Computed properties of Ag2AuAs (Cmcm)

This crystal was built from Na2AuSb (Cmcm) by replacing Sb by As, then replacing Na by Ag.

How was it computed?
We optimised the atoms and lattice with plane-wave PBE in VASP, keeping the symmetry.

Computing times, on virtual CPUs of a shared server
Method | k-points | One run
PBE (VASP) | 7×7×6 | 2.2 min on 2 CPUs
r2SCAN (VASP) | 7×7×6 | 6.9 min on 2 CPUs
One run is the wall time to compute the 8-atom cell from scratch, at fixed geometry with those k-points, plus any analysis of its bands, orbitals and charges, which differs between methods.

The cell's proportions changed by 59% as it relaxed. A machine-learned potential finds that this structure, once disturbed, distorts and gains at least 22 meV per atom. The density of states is a broadened average over interpolated bands, and can be 20% or more from the value at the Fermi level itself.

Where are the atoms?
data_Ag2AuAs
_symmetry_space_group_name_H-M 'Cmcm'
_symmetry_Int_Tables_number 63
_cell_length_a 8.15
_cell_length_b 5.563
_cell_length_c 7.413
_cell_angle_alpha 90
_cell_angle_beta 90
_cell_angle_gamma 90
loop_
_atom_site_label
_atom_site_fract_x
_atom_site_fract_y
_atom_site_fract_z
Ag1 0.3146 0.3142 0.25
As1 0 0.1999 0.25
Au1 0 0.5 0

What does the calculation predict?
Method | Formation energy (eV/atom) | Volume per atom (Å³) | Density of states within 0.4 eV of E_F (states/eV per atom)
PBE | 0.032 | 21.00 | 0.13

It has no band gap in PBE. The machine-learned potential PET-OMAD-S has no result, as it relaxes the crystal to another structure.

What is known of its stability?
In PBE it is unstable against its elements.